Relaxed structures: SrZnCl4

In SrZnCl4, one Zn atom in 4 was replaced by Cd or In. All runs used one cell of 24 atoms, in which the atoms and the lattice relaxed.

SrZnCl4 (C2/c), relaxed in PBEsol (VASP):
{"group": "C2/c", "cell": {"a": 9.106, "b": 14.256, "c": 6.439, "beta": 135.0}, "sites": [["Cl", "8f", 0.1573, 0.2925, 0.149], ["Cl", "8f", 0.2417, 0.0424, 0.3344], ["Sr", "4e", 0, 0.125, 0.75], ["Zn", "4e", 0, 0.375, 0.25]]}

Cd substituting for Zn in SrZnCl4 (C2/c), 1 in 4, relaxed in PBEsol (VASP):
24
Lattice="-3.253 -3.2551 -7.1213 3.253 3.2551 -7.1213 6.5044 -6.5084 0" pbc="T T T"
Cl 4.867 -4.279 -13.055
Cl 1.589 -2.174 -13.056
Sr 6.505 -3.254 -10.66
Cd 3.253 0 -10.673
Cl 4.306 -4.864 -9.506
Cl 2.189 -1.851 -9.446
Cl 7.57 -4.892 -8.317
Cl 1.039 -4.846 -8.296
Cl -1.039 -1.663 -8.296
Cl 5.44 -1.616 -8.317
Zn -0.013 -6.477 -7.12
Sr 3.304 -3.304 -7.124
Zn 0.012 -0.032 -7.12
Cl 4.889 -5.484 -5.934
Cl 1.663 -1.08 -5.935
Cl 1.845 -4.327 -4.786
Cl -1.845 -2.182 -4.786
Cl 8.156 -4.299 -4.748
Cl 4.854 -2.208 -4.748
Zn 6.505 -3.254 -3.572
Sr 3.253 0 -3.581
Cl 5.45 -4.899 -2.384
Cl 1.063 -1.403 -2.325
Sr 6.452 -6.459 -0.003

In substituting for Zn in SrZnCl4 (C2/c), 1 in 4, spin-polarized, relaxed in PBEsol (VASP):
24
Lattice="-3.278 -3.2706 -7.1159 3.278 3.2706 -7.1159 6.5807 -6.566 0" pbc="T T T"
Cl 4.866 -4.322 -13.04
Cl 1.625 -2.148 -13.028
Sr 6.574 -3.289 -10.623
Cl 4.371 -4.926 -9.502
Cl 2.192 -1.956 -9.398
Cl 7.687 -4.985 -8.327
Cl 1.06 -4.897 -8.286
Cl -1.047 -1.657 -8.286
Cl 5.462 -1.594 -8.327
Zn -0.016 -6.504 -7.105
Sr 3.384 -3.369 -7.128
Zn 0.029 -0.05 -7.105
Cl 5.005 -5.527 -5.924
Cl 1.665 -1.135 -5.912
Cl 1.998 -4.399 -4.812
Cl -1.986 -2.155 -4.812
Cl 8.229 -4.358 -4.748
Cl 4.92 -2.221 -4.748
In 0.006 -3.277 -3.584
Zn 6.574 -3.289 -3.589
Sr 3.284 -0.006 -3.586
Cl 5.5 -4.923 -2.386
Cl 1.099 -1.327 -2.282
Sr 6.487 -6.48 -0.012
